Relaxed structures: CaZnAl

In CaZnAl, one Zn atom in 12 was replaced by Mg, Cd or Au. All runs used one cell of 36 atoms, in which the atoms and the lattice relaxed.

CaZnAl (C2/m), relaxed in r2SCAN+rVV10:
{"group": "C2/m", "cell": {"a": 9.565, "b": 5.545, "c": 5.569, "beta": 125.5}, "sites": [["Al", "4e", 0.25, 0.25, 0], ["Ca", "4i", 0.1251, 0, 0.3752], ["Zn", "2b", 0, 0.5, 0], ["Zn", "2d", 0, 0.5, 0.5]]}

CaZnAl (C2/m), relaxed in HSE06:
{"group": "C2/m", "cell": {"a": 9.707, "b": 5.632, "c": 5.629, "beta": 125.34}, "sites": [["Al", "4e", 0.25, 0.25, 0], ["Ca", "4i", 0.124, 0.5, 0.3741], ["Zn", "2a", 0, 0, 0], ["Zn", "2c", 0, 0, 0.5]]}

Mg substituting for Zn in CaZnAl (C2/m), 1 in 12, relaxed in r2SCAN:
{"group": "C2/m", "cell": {"a": 9.66, "b": 16.794, "c": 9.656, "beta": 109.16}, "sites": [["Al", "4e", 0.25, 0.25, 0], ["Al", "4f", 0.25, 0.25, 0.5], ["Al", "8j", 0.2443, 0.0854, 0.0007], ["Al", "8j", 0.2495, 0.4164, 0.4997], ["Ca", "4i", 0.0634, 0, 0.1884], ["Ca", "4i", 0.0642, 0.5, 0.684], ["Ca", "8j", 0.0628, 0.1662, 0.6868], ["Ca", "8j", 0.063, 0.3309, 0.1894], ["Mg", "2b", 0, 0.5, 0], ["Zn", "2c", 0, 0, 0.5], ["Zn", "4g", 0, 0.1659, 0], ["Zn", "4h", 0, 0.3332, 0.5], ["Zn", "4i", 0.245, 0, 0.7455], ["Zn", "8j", 0.2496, 0.3328, 0.7479]]}

Mg substituting for Zn in CaZnAl (C2/m), 1 in 12, relaxed in PBEsol:
{"group": "C2/m", "cell": {"a": 9.596, "b": 16.712, "c": 9.582, "beta": 109.2}, "sites": [["Al", "4e", 0.25, 0.25, 0], ["Al", "4f", 0.25, 0.25, 0.5], ["Al", "8j", 0.2438, 0.0851, 0.0004], ["Al", "8j", 0.2494, 0.4164, 0.4994], ["Ca", "4i", 0.0635, 0, 0.1885], ["Ca", "4i", 0.0644, 0.5, 0.6841], ["Ca", "8j", 0.0626, 0.1663, 0.6869], ["Ca", "8j", 0.063, 0.331, 0.1894], ["Mg", "2b", 0, 0.5, 0], ["Zn", "2c", 0, 0, 0.5], ["Zn", "4g", 0, 0.1662, 0], ["Zn", "4h", 0, 0.3331, 0.5], ["Zn", "4i", 0.2439, 0, 0.7457], ["Zn", "8j", 0.2498, 0.3328, 0.7483]]}

Mg substituting for Zn in CaZnAl (C2/m), 1 in 12, relaxed in HSE06:
{"group": "C2/m", "cell": {"a": 9.755, "b": 17.0, "c": 9.758, "beta": 109.36}, "sites": [["Al", "4e", 0.25, 0.25, 0], ["Al", "4f", 0.25, 0.25, 0.5], ["Al", "8j", 0.2452, 0.4147, 0.0002], ["Al", "8j", 0.2494, 0.0836, 0.4998], ["Ca", "4i", 0.0638, 0.5, 0.1877], ["Ca", "4i", 0.0645, 0, 0.6842], ["Ca", "8j", 0.0632, 0.3338, 0.6865], ["Ca", "8j", 0.0633, 0.1688, 0.1889], ["Mg", "2a", 0, 0, 0], ["Zn", "2d", 0, 0.5, 0.5], ["Zn", "4g", 0, 0.3344, 0], ["Zn", "4h", 0, 0.1667, 0.5], ["Zn", "4i", 0.245, 0.5, 0.7457], ["Zn", "8j", 0.25, 0.1671, 0.7483]]}

Cd substituting for Zn in CaZnAl (C2/m), 1 in 12, relaxed in r2SCAN:
{"group": "C2/m", "cell": {"a": 9.67, "b": 16.74, "c": 9.626, "beta": 108.93}, "sites": [["Al", "4e", 0.25, 0.25, 0], ["Al", "4f", 0.25, 0.25, 0.5], ["Al", "8j", 0.2439, 0.0848, 0.9998], ["Al", "8j", 0.2496, 0.4165, 0.4999], ["Ca", "4i", 0.0632, 0, 0.1883], ["Ca", "4i", 0.0635, 0.5, 0.6854], ["Ca", "8j", 0.0621, 0.1667, 0.6867], ["Ca", "8j", 0.0631, 0.3321, 0.1886], ["Cd", "2b", 0, 0.5, 0], ["Zn", "2c", 0, 0, 0.5], ["Zn", "4g", 0, 0.1673, 0], ["Zn", "4h", 0, 0.3334, 0.5], ["Zn", "4i", 0.2427, 0, 0.7449], ["Zn", "8j", 0.2491, 0.3332, 0.7485]]}

Cd substituting for Zn in CaZnAl (C2/m), 1 in 12, relaxed in PBEsol:
{"group": "C2/m", "cell": {"a": 9.599, "b": 16.656, "c": 9.557, "beta": 108.94}, "sites": [["Al", "4e", 0.25, 0.25, 0], ["Al", "4f", 0.25, 0.25, 0.5], ["Al", "8j", 0.2439, 0.4154, 0.9996], ["Al", "8j", 0.2497, 0.0835, 0.4999], ["Ca", "4i", 0.0632, 0.5, 0.1883], ["Ca", "4i", 0.0634, 0, 0.6855], ["Ca", "8j", 0.062, 0.3332, 0.6868], ["Ca", "8j", 0.063, 0.1678, 0.1886], ["Cd", "2a", 0, 0, 0], ["Zn", "2d", 0, 0.5, 0.5], ["Zn", "4g", 0, 0.3325, 0], ["Zn", "4h", 0, 0.1666, 0.5], ["Zn", "4i", 0.2428, 0.5, 0.7453], ["Zn", "8j", 0.2493, 0.1668, 0.7488]]}

Cd substituting for Zn in CaZnAl (C2/m), 1 in 12, relaxed in HSE06:
{"group": "C2/m", "cell": {"a": 9.772, "b": 16.948, "c": 9.732, "beta": 109.22}, "sites": [["Al", "4e", 0.25, 0.25, 0], ["Al", "4f", 0.25, 0.25, 0.5], ["Al", "8j", 0.2444, 0.0847, 0.9995], ["Al", "8j", 0.2497, 0.4165, 0.5], ["Ca", "4i", 0.0636, 0, 0.1877], ["Ca", "4i", 0.0639, 0.5, 0.6853], ["Ca", "8j", 0.0626, 0.1667, 0.6864], ["Ca", "8j", 0.0636, 0.3323, 0.1882], ["Cd", "2b", 0, 0.5, 0], ["Zn", "2c", 0, 0, 0.5], ["Zn", "4g", 0, 0.1673, 0], ["Zn", "4h", 0, 0.3334, 0.5], ["Zn", "4i", 0.2433, 0, 0.7454], ["Zn", "8j", 0.2493, 0.3333, 0.7487]]}

Au substituting for Zn in CaZnAl (C2/m), 1 in 12, relaxed in r2SCAN:
{"group": "C2/m", "cell": {"a": 9.618, "b": 16.666, "c": 9.597, "beta": 108.75}, "sites": [["Al", "4e", 0.25, 0.25, 0], ["Al", "4f", 0.25, 0.25, 0.5], ["Al", "8j", 0.2494, 0.083, 0.0012], ["Al", "8j", 0.2499, 0.0834, 0.5007], ["Au", "2a", 0, 0, 0], ["Ca", "4i", 0.0614, 0, 0.688], ["Ca", "4i", 0.0635, 0.5, 0.1872], ["Ca", "8j", 0.0619, 0.3331, 0.6872], ["Ca", "8j", 0.0629, 0.1665, 0.1876], ["Zn", "2d", 0, 0.5, 0.5], ["Zn", "4g", 0, 0.3332, 0], ["Zn", "4h", 0, 0.1665, 0.5], ["Zn", "4i", 0.2454, 0.5, 0.7464], ["Zn", "8j", 0.2492, 0.1664, 0.7499]]}

Au substituting for Zn in CaZnAl (C2/m), 1 in 12, relaxed in PBEsol:
{"group": "C2/m", "cell": {"a": 9.545, "b": 16.595, "c": 9.529, "beta": 108.8}, "sites": [["Al", "4e", 0.25, 0.25, 0], ["Al", "4f", 0.25, 0.25, 0.5], ["Al", "8j", 0.2492, 0.4168, 0.0011], ["Al", "8j", 0.25, 0.0834, 0.4993], ["Au", "2b", 0, 0.5, 0], ["Ca", "4i", 0.0613, 0.5, 0.688], ["Ca", "4i", 0.0633, 0, 0.1871], ["Ca", "8j", 0.062, 0.1669, 0.6873], ["Ca", "8j", 0.0628, 0.3334, 0.1876], ["Zn", "2c", 0, 0, 0.5], ["Zn", "4g", 0, 0.1668, 0], ["Zn", "4h", 0, 0.3334, 0.5], ["Zn", "4i", 0.2462, 0, 0.747], ["Zn", "8j", 0.2493, 0.3336, 0.75]]}

Au substituting for Zn in CaZnAl (C2/m), 1 in 12, relaxed in r2SCAN+rVV10:
{"group": "C2/m", "cell": {"a": 9.584, "b": 16.611, "c": 9.564, "beta": 108.75}, "sites": [["Al", "4e", 0.25, 0.25, 0], ["Al", "4f", 0.25, 0.25, 0.5], ["Al", "8j", 0.2495, 0.4169, 0.0012], ["Al", "8j", 0.2499, 0.4166, 0.5006], ["Au", "2b", 0, 0.5, 0], ["Ca", "4i", 0.0613, 0.5, 0.6881], ["Ca", "4i", 0.0633, 0, 0.1873], ["Ca", "8j", 0.0619, 0.1669, 0.6873], ["Ca", "8j", 0.0628, 0.3335, 0.1876], ["Zn", "2c", 0, 0, 0.5], ["Zn", "4g", 0, 0.1668, 0], ["Zn", "4h", 0, 0.3335, 0.5], ["Zn", "4i", 0.2456, 0, 0.7466], ["Zn", "8j", 0.2493, 0.3336, 0.7499]]}

Au substituting for Zn in CaZnAl (C2/m), 1 in 12, relaxed in HSE06:
{"group": "C2/m", "cell": {"a": 9.712, "b": 16.871, "c": 9.699, "beta": 108.99}, "sites": [["Al", "4e", 0.25, 0.25, 0], ["Al", "4f", 0.25, 0.25, 0.5], ["Al", "8j", 0.248, 0.4171, 0.0011], ["Al", "8j", 0.2499, 0.0833, 0.4992], ["Au", "2b", 0, 0.5, 0], ["Ca", "4i", 0.0617, 0.5, 0.6877], ["Ca", "4i", 0.0638, 0, 0.1866], ["Ca", "8j", 0.0625, 0.1669, 0.6869], ["Ca", "8j", 0.0632, 0.3335, 0.1871], ["Zn", "2c", 0, 0, 0.5], ["Zn", "4g", 0, 0.1668, 0], ["Zn", "4h", 0, 0.3335, 0.5], ["Zn", "4i", 0.2469, 0, 0.7473], ["Zn", "8j", 0.2494, 0.3338, 0.7501]]}
